Relaxed structures: Al6N2P3As

In Al6N2P3As, one Al atom in 18 (site 6 of 6) was replaced by Zn, Ga or Pb. All runs used one cell of 36 atoms, in which the atoms and the lattice relaxed.

Al6N2P3As (Cm), relaxed in r2SCAN+rVV10:
{"group": "Cm", "cell": {"a": 13.559, "b": 3.621, "c": 8.468, "beta": 105.22}, "sites": [["Al", "2a", 0.0539, 0.5, 0.1247], ["Al", "2a", 0.1283, 0.5, 0.7553], ["Al", "2a", 0.2519, 0, 0.4524], ["Al", "2a", 0.2795, 0, 0.0038], ["Al", "2a", 0.3639, 0.5, 0.7588], ["Al", "2a", 0.427, 0.5, 0.4159], ["As", "2a", 0.1065, 0, 0.5712], ["N", "2a", 0.2654, 0.5, 0.8894], ["N", "2a", 0.3198, 0.5, 0.5228], ["P", "2a", 0.1631, 0, 0.1714], ["P", "2a", 0.417, 0, 0.2409], ["P", "2a", 0.4737, 0, 0.8434]]}

Al6N2P3As (Cm), relaxed in HSE06:
{"group": "Cm", "cell": {"a": 13.562, "b": 3.624, "c": 8.469, "beta": 105.2}, "sites": [["Al", "2a", 0.0539, 0.5, 0.1251], ["Al", "2a", 0.1285, 0.5, 0.756], ["Al", "2a", 0.2521, 0, 0.4521], ["Al", "2a", 0.2797, 0, 0.0031], ["Al", "2a", 0.3637, 0.5, 0.7584], ["Al", "2a", 0.4268, 0.5, 0.416], ["As", "2a", 0.1066, 0, 0.5716], ["N", "2a", 0.2655, 0.5, 0.8894], ["N", "2a", 0.3197, 0.5, 0.5227], ["P", "2a", 0.1632, 0, 0.171], ["P", "2a", 0.4168, 0, 0.2409], ["P", "2a", 0.4735, 0, 0.8437]]}

Zn substituting for Al (site 6 of 6) in Al6N2P3As (Cm), 1 in 18, relaxed in r2SCAN:
36
Lattice="-2.3053 0 8.2484 -6.8364 -5.3291 -0.0525 6.8364 -5.3291 0.0525" pbc="T T T"
Al -3.015 -5.329 0.016
Al 3.815 -7.104 0.081
Al 3.815 -3.555 0.081
Al 0.441 -8.88 1.032
Al 0.445 -5.329 1.034
Al 0.441 -1.778 1.032
P -4.969 -5.329 1.393
P 1.86 -7.105 1.453
P 1.86 -3.554 1.453
P -1.676 -8.898 1.937
P -1.676 -1.76 1.937
P -1.684 -5.329 1.966
Al -1.982 -7.143 3.41
Al -1.982 -3.516 3.41
Zn 4.871 -5.329 3.493
Al -4.439 -5.329 3.716
Al 2.39 -7.06 3.772
Al 2.39 -3.598 3.772
N -3.664 -7.125 4.303
N -3.664 -3.533 4.303
N 3.044 -5.329 4.409
As -6.697 -5.329 4.614
As 0.107 -7.119 4.68
As 0.107 -3.539 4.68
Al -3.602 -7.117 6.234
Al -3.602 -3.542 6.234
Al 0.025 -8.903 6.259
Al 0.013 -5.329 6.255
Al 3.211 -5.329 6.294
Al 0.025 -1.755 6.259
P -2.26 -8.892 6.968
P -2.276 -5.329 6.97
P -2.26 -1.767 6.968
N -5.246 -7.112 7.294
N -5.246 -3.547 7.294
N 1.568 -5.329 7.355

Zn substituting for Al (site 6 of 6) in Al6N2P3As (Cm), 1 in 18, relaxed in PBEsol:
36
Lattice="-2.3008 0 8.2211 -6.8351 -5.3175 -0.0557 6.8351 -5.3175 0.0557" pbc="T T T"
Al -2.999 -5.318 -0.006
Al 3.829 -7.089 0.065
Al 3.829 -3.546 0.065
Al 0.443 -5.318 1.048
Al 0.433 -8.863 1.051
Al 0.433 -1.772 1.051
P 1.872 -7.092 1.437
P -4.954 -5.318 1.374
P 1.872 -3.543 1.437
P -1.693 -8.892 1.942
P -1.693 -1.743 1.942
P -1.696 -5.318 1.961
Al -1.978 -7.127 3.406
Al -1.978 -3.508 3.406
Zn 4.858 -5.318 3.506
Al 2.411 -7.05 3.75
Al -4.423 -5.318 3.693
Al 2.411 -3.585 3.75
N -3.668 -7.108 4.283
N -3.668 -3.527 4.283
N 3.043 -5.318 4.393
As -6.698 -5.318 4.577
As 0.119 -7.108 4.654
As 0.119 -3.527 4.654
Al -3.603 -7.101 6.209
Al 0.01 -5.318 6.242
Al -3.603 -3.534 6.209
Al 0.019 -8.888 6.252
Al 3.208 -5.318 6.275
Al 0.019 -1.747 6.252
P -2.265 -8.872 6.955
P -2.278 -5.318 6.953
P -2.265 -1.763 6.955
N -5.238 -7.095 7.269
N 1.574 -5.318 7.335
N -5.238 -3.54 7.269

Zn substituting for Al (site 6 of 6) in Al6N2P3As (Cm), 1 in 18, relaxed in r2SCAN+rVV10:
36
Lattice="-2.3029 0 8.2325 -6.8303 -5.3179 -0.0527 6.8303 -5.3179 0.0527" pbc="T T T"
Al -3.009 -5.318 0.013
Al 3.814 -7.089 0.078
Al 3.814 -3.547 0.078
Al 0.439 -8.862 1.034
Al 0.444 -5.318 1.035
Al 0.439 -1.774 1.034
P 1.861 -7.09 1.448
P -4.961 -5.318 1.389
P 1.861 -3.545 1.448
P -1.677 -8.882 1.936
P -1.677 -1.754 1.936
P -1.683 -5.318 1.963
Al -1.98 -7.128 3.406
Al -1.98 -3.508 3.406
Zn 4.864 -5.318 3.493
Al -4.433 -5.318 3.707
Al 2.391 -7.047 3.763
Al 2.391 -3.589 3.763
N -3.663 -7.109 4.294
N -3.663 -3.526 4.294
N 3.04 -5.318 4.401
As -6.692 -5.318 4.599
As 0.109 -7.105 4.667
As 0.109 -3.531 4.667
Al 0.023 -8.885 6.249
Al -3.6 -7.102 6.222
Al 0.012 -5.318 6.243
Al -3.6 -3.534 6.222
Al 0.023 -1.751 6.249
Al 3.207 -5.318 6.283
P -2.258 -8.873 6.956
P -2.273 -5.318 6.957
P -2.258 -1.763 6.956
N -5.24 -7.096 7.28
N 1.567 -5.318 7.341
N -5.24 -3.54 7.28

Zn substituting for Al (site 6 of 6) in Al6N2P3As (Cm), 1 in 18, relaxed in HSE06:
36
Lattice="-2.3006 0 8.2257 -6.8349 -5.3285 -0.0558 6.8349 -5.3285 0.0558" pbc="T T T"
Al -3 -5.328 0.014
Al 3.824 -7.104 0.081
Al 3.824 -3.553 0.081
Al 0.447 -8.879 1.043
Al 0.452 -5.328 1.044
Al 0.447 -1.778 1.043
P 1.863 -7.105 1.439
P -4.963 -5.328 1.376
P 1.863 -3.552 1.439
P -1.676 -8.892 1.933
P -1.676 -1.764 1.933
P -1.682 -5.328 1.969
Al -1.987 -7.142 3.393
Al -1.987 -3.515 3.393
Zn 4.857 -5.328 3.484
Al -4.423 -5.328 3.691
Al 2.399 -7.06 3.752
Al 2.399 -3.597 3.752
N -3.665 -7.124 4.286
N -3.665 -3.533 4.286
N 3.032 -5.328 4.399
As -6.692 -5.328 4.585
As 0.108 -7.124 4.66
As 0.108 -3.533 4.66
Al -3.599 -7.115 6.211
Al -3.599 -3.542 6.211
Al 0.022 -8.907 6.27
Al 0.011 -5.328 6.259
Al 3.207 -5.328 6.277
Al 0.022 -1.75 6.27
P -2.263 -8.892 6.954
P -2.277 -5.328 6.955
P -2.263 -1.765 6.954
N -5.236 -7.109 7.272
N 1.573 -5.328 7.338
N -5.236 -3.548 7.272

Ga substituting for Al (site 6 of 6) in Al6N2P3As (Cm), 1 in 18, relaxed in r2SCAN:
36
Lattice="-2.2952 0 8.1762 -6.7903 -5.4389 -0.0475 6.7903 -5.4389 0.0475" pbc="T T T"
Al -3.006 -5.439 0.014
Al 3.786 -7.247 0.061
Al 3.786 -3.631 0.061
Al 0.455 -9.059 1.016
Al 0.446 -5.439 1.022
Al 0.455 -1.819 1.016
P 1.826 -7.247 1.421
P -4.972 -5.439 1.372
P 1.826 -3.631 1.421
P -1.666 -9.051 1.956
P -1.679 -5.439 1.962
P -1.666 -1.827 1.956
Al -1.954 -7.251 3.394
Ga 4.89 -5.439 3.41
Al -1.954 -3.626 3.394
Al 2.372 -7.239 3.729
Al -4.412 -5.439 3.675
Al 2.372 -3.639 3.729
N -3.65 -7.256 4.259
N 3.106 -5.439 4.311
N -3.65 -3.622 4.259
As 0.126 -7.251 4.681
As -6.65 -5.439 4.652
As 0.126 -3.627 4.681
Al 0.008 -9.057 6.189
Al -3.59 -7.253 6.192
Al 0.009 -5.439 6.186
Al 3.203 -5.439 6.238
Al -3.59 -3.625 6.192
Al 0.008 -1.821 6.189
P -2.29 -9.064 6.891
P -2.294 -5.439 6.894
P -2.29 -1.813 6.891
N -5.229 -7.254 7.25
N -5.229 -3.624 7.25
N 1.563 -5.439 7.297

Ga substituting for Al (site 6 of 6) in Al6N2P3As (Cm), 1 in 18, relaxed in PBEsol:
36
Lattice="-2.2906 0 8.1421 -6.7864 -5.437 -0.0501 6.7864 -5.437 0.0501" pbc="T T T"
Al 3.799 -7.244 0.041
Al -2.994 -5.437 -0.009
Al 3.799 -3.63 0.041
Al 0.451 -9.055 1.03
Al 0.441 -5.437 1.035
Al 0.451 -1.819 1.03
P 1.835 -7.244 1.401
P -4.961 -5.437 1.351
P 1.835 -3.63 1.401
P -1.679 -9.047 1.954
P -1.693 -5.437 1.957
P -1.679 -1.827 1.954
Al -1.948 -7.247 3.394
Ga 4.892 -5.437 3.409
Al -1.948 -3.627 3.394
Al -4.389 -5.437 3.649
Al 2.397 -7.238 3.704
Al 2.397 -3.636 3.704
N -3.655 -7.252 4.235
N -3.655 -3.622 4.235
N 3.105 -5.437 4.286
As -6.636 -5.437 4.629
As 0.141 -7.248 4.658
As 0.141 -3.626 4.658
Al -0.001 -9.053 6.179
Al -3.597 -7.25 6.16
Al 0.002 -5.437 6.175
Al 3.196 -5.437 6.207
Al -3.597 -3.624 6.16
Al -0.001 -1.821 6.179
P -2.3 -9.06 6.867
P -2.302 -5.437 6.869
P -2.3 -1.814 6.867
N -5.223 -7.251 7.224
N -5.223 -3.623 7.224
N 1.568 -5.437 7.273

Ga substituting for Al (site 6 of 6) in Al6N2P3As (Cm), 1 in 18, relaxed in r2SCAN+rVV10:
36
Lattice="-2.2933 0 8.159 -6.7836 -5.4294 -0.0471 6.7836 -5.4294 0.0471" pbc="T T T"
Al -3.001 -5.429 0.011
Al 3.785 -7.234 0.058
Al 3.785 -3.625 0.058
Al 0.454 -9.043 1.017
Al 0.444 -5.429 1.023
Al 0.454 -1.816 1.017
P 1.827 -7.234 1.416
P -4.965 -5.429 1.367
P 1.827 -3.625 1.416
P -1.666 -9.035 1.953
P -1.679 -5.429 1.958
P -1.666 -1.824 1.953
Al -1.952 -7.239 3.39
Ga 4.885 -5.429 3.406
Al -1.952 -3.62 3.39
Al 2.374 -7.227 3.72
Al -4.405 -5.429 3.666
Al 2.374 -3.632 3.72
N -3.649 -7.243 4.249
N -3.649 -3.616 4.249
N 3.101 -5.429 4.301
As -6.643 -5.429 4.64
As 0.127 -7.239 4.669
As 0.127 -3.62 4.669
Al 0.006 -9.041 6.178
Al -3.589 -7.24 6.178
Al 0.007 -5.429 6.175
Al 3.198 -5.429 6.224
Al -3.589 -3.619 6.178
Al 0.006 -1.818 6.178
P -2.289 -9.048 6.876
P -2.293 -5.429 6.88
P -2.289 -1.81 6.876
N -5.224 -7.241 7.236
N -5.224 -3.618 7.236
N 1.561 -5.429 7.282

Ga substituting for Al (site 6 of 6) in Al6N2P3As (Cm), 1 in 18, relaxed in HSE06:
36
Lattice="-2.2924 0 8.1623 -6.7861 -5.4344 -0.0486 6.7861 -5.4344 0.0486" pbc="T T T"
Al -2.998 -5.434 0.005
Al 3.79 -7.241 0.053
Al 3.79 -3.628 0.053
Al 0.455 -9.051 1.02
Al 0.444 -5.434 1.026
Al 0.455 -1.818 1.02
P 1.829 -7.24 1.413
P -4.965 -5.434 1.364
P 1.829 -3.628 1.413
P -1.669 -9.041 1.951
P -1.683 -5.434 1.959
P -1.669 -1.828 1.951
Al -1.954 -7.245 3.392
Ga 4.885 -5.434 3.41
Al -1.954 -3.624 3.392
Al 2.378 -7.233 3.72
Al -4.402 -5.434 3.665
Al 2.378 -3.636 3.72
N -3.649 -7.25 4.249
N -3.649 -3.619 4.249
N 3.104 -5.434 4.303
As -6.641 -5.434 4.646
As 0.128 -7.245 4.675
As 0.128 -3.624 4.675
Al 0.007 -9.049 6.188
Al -3.592 -7.247 6.177
Al 0.008 -5.434 6.184
Al 3.197 -5.434 6.225
Al -3.592 -3.622 6.177
Al 0.007 -1.819 6.188
P -2.292 -9.057 6.881
P -2.296 -5.434 6.884
P -2.292 -1.812 6.881
N -5.223 -7.248 7.238
N -5.223 -3.621 7.238
N 1.564 -5.434 7.286

Pb substituting for Al (site 6 of 6) in Al6N2P3As (Cm), 1 in 18, relaxed in r2SCAN:
36
Lattice="-2.3338 0 8.2066 -6.8988 -5.4597 -0.0461 6.8988 -5.4597 0.0461" pbc="T T T"
Al -3.041 -5.46 -0.003
Al 3.81 -7.241 0.069
Al 3.81 -3.679 0.069
Al 0.515 -9.091 0.949
Al 0.515 -1.829 0.949
Al 0.413 -5.46 1.022
P 1.841 -7.251 1.424
P -5.03 -5.46 1.371
P 1.841 -3.668 1.424
P -1.623 -9.003 1.83
P -1.623 -1.917 1.83
P -1.741 -5.46 1.99
Al -2.01 -7.332 3.38
Al -2.01 -3.588 3.38
Pb 5.129 -5.46 3.61
Al -4.316 -5.46 3.663
Al 2.305 -7.251 3.762
Al 2.305 -3.668 3.762
N -3.694 -7.362 4.25
N -3.694 -3.557 4.25
N 2.866 -5.46 4.399
As 0.049 -7.301 4.691
As 0.049 -3.619 4.691
As -6.343 -5.46 4.91
Al -3.668 -7.304 6.201
Al -0.035 -5.46 6.191
Al -3.668 -3.616 6.201
Al 0.03 -9.052 6.263
Al 3.165 -5.46 6.284
Al 0.03 -1.867 6.263
P -2.315 -9.13 6.857
P -2.382 -5.46 6.91
P -2.315 -1.79 6.857
N -5.301 -7.365 7.303
N 1.526 -5.46 7.327
N -5.301 -3.554 7.303

Pb substituting for Al (site 6 of 6) in Al6N2P3As (Cm), 1 in 18, relaxed in PBEsol:
36
Lattice="-2.3208 0 8.1445 -6.895 -5.4622 -0.0556 6.895 -5.4622 0.0556" pbc="T T T"
Al 3.822 -7.229 0.066
Al 3.822 -3.695 0.066
Al 0.504 -9.102 0.952
Al 0.396 -5.462 1.024
Al 0.504 -1.822 0.952
P -5.017 -5.462 1.328
P 1.834 -7.254 1.391
P 1.834 -3.67 1.391
P -1.633 -9.04 1.844
P -1.633 -1.884 1.844
P -1.768 -5.462 1.968
Al -1.998 -7.339 3.359
Al -1.998 -3.585 3.359
Al -4.275 -5.462 3.609
Al 2.338 -7.257 3.715
Pb 5.165 -5.462 3.674
Al 2.338 -3.668 3.715
N -3.697 -7.368 4.197
N -3.697 -3.557 4.197
N 2.885 -5.462 4.344
As 0.072 -7.301 4.647
As 0.072 -3.623 4.647
As -6.274 -5.462 4.933
Al -3.681 -7.303 6.138
Al -3.681 -3.622 6.138
Al -0.038 -5.462 6.162
Al 3.164 -5.462 6.231
Al 0.024 -9.034 6.252
Al 0.024 -1.89 6.252
P -2.325 -9.129 6.795
P -2.392 -5.462 6.848
P -2.325 -1.795 6.795
N -5.283 -7.389 7.26
N 1.538 -5.462 7.279
N -5.283 -3.535 7.26
Al -5.349 -5.462 8.086

Pb substituting for Al (site 6 of 6) in Al6N2P3As (Cm), 1 in 18, relaxed in r2SCAN+rVV10:
36
Lattice="-2.331 0 8.1837 -6.8942 -5.4491 -0.047 6.8942 -5.4491 0.047" pbc="T T T"
Al -3.035 -5.449 -0.009
Al 3.809 -7.225 0.068
Al 3.809 -3.674 0.068
Al 0.512 -9.076 0.949
Al 0.512 -1.823 0.949
Al 0.41 -5.449 1.022
P 1.839 -7.238 1.417
P -5.023 -5.449 1.362
P 1.839 -3.66 1.417
P -1.623 -8.993 1.828
P -1.623 -1.905 1.828
P -1.742 -5.449 1.985
Al -2.007 -7.321 3.372
Al -2.007 -3.578 3.372
Al -4.305 -5.449 3.648
Pb 5.127 -5.449 3.619
Al 2.306 -7.239 3.749
Al 2.306 -3.659 3.749
N -3.692 -7.349 4.236
N -3.692 -3.549 4.236
N 2.862 -5.449 4.383
As 0.051 -7.288 4.675
As 0.051 -3.61 4.675
As -6.329 -5.449 4.897
Al -3.667 -7.29 6.182
Al -0.037 -5.449 6.175
Al -3.667 -3.609 6.182
Al 0.029 -9.035 6.251
Al 3.16 -5.449 6.266
Al 0.029 -1.863 6.251
P -2.315 -9.113 6.835
P -2.315 -1.785 6.835
P -2.381 -5.449 6.889
N -5.295 -7.351 7.285
N 1.524 -5.449 7.307
N -5.295 -3.547 7.285

Pb substituting for Al (site 6 of 6) in Al6N2P3As (Cm), 1 in 18, relaxed in HSE06:
36
Lattice="-2.3268 0 8.1817 -6.8913 -5.4563 -0.0497 6.8913 -5.4563 0.0497" pbc="T T T"
Al 3.814 -7.231 0.065
Al 3.814 -3.681 0.065
Al 0.509 -9.087 0.952
Al 0.409 -5.456 1.02
Al 0.509 -1.826 0.952
P 1.838 -7.247 1.41
P -5.023 -5.456 1.357
P 1.838 -3.666 1.41
P -1.629 -9.011 1.838
P -1.629 -1.902 1.838
P -1.745 -5.456 1.976
Al -2.005 -7.325 3.372
Al -2.005 -3.588 3.372
Al -4.306 -5.456 3.649
Pb 5.137 -5.456 3.626
Al 2.319 -7.248 3.742
Al 2.319 -3.665 3.742
N -3.69 -7.355 4.229
N -3.69 -3.558 4.229
N 2.888 -5.456 4.373
As 0.059 -7.296 4.675
As 0.059 -3.617 4.675
As -6.323 -5.456 4.922
Al -3.673 -7.292 6.174
Al -0.031 -5.456 6.179
Al -3.673 -3.62 6.174
Al 0.026 -9.037 6.263
Al 3.164 -5.456 6.259
Al 0.026 -1.876 6.263
P -2.321 -9.119 6.836
P -2.321 -1.793 6.836
P -2.379 -5.456 6.884
N -5.291 -7.366 7.285
N 1.533 -5.456 7.305
N -5.291 -3.547 7.285
Al -5.363 -5.456 8.159
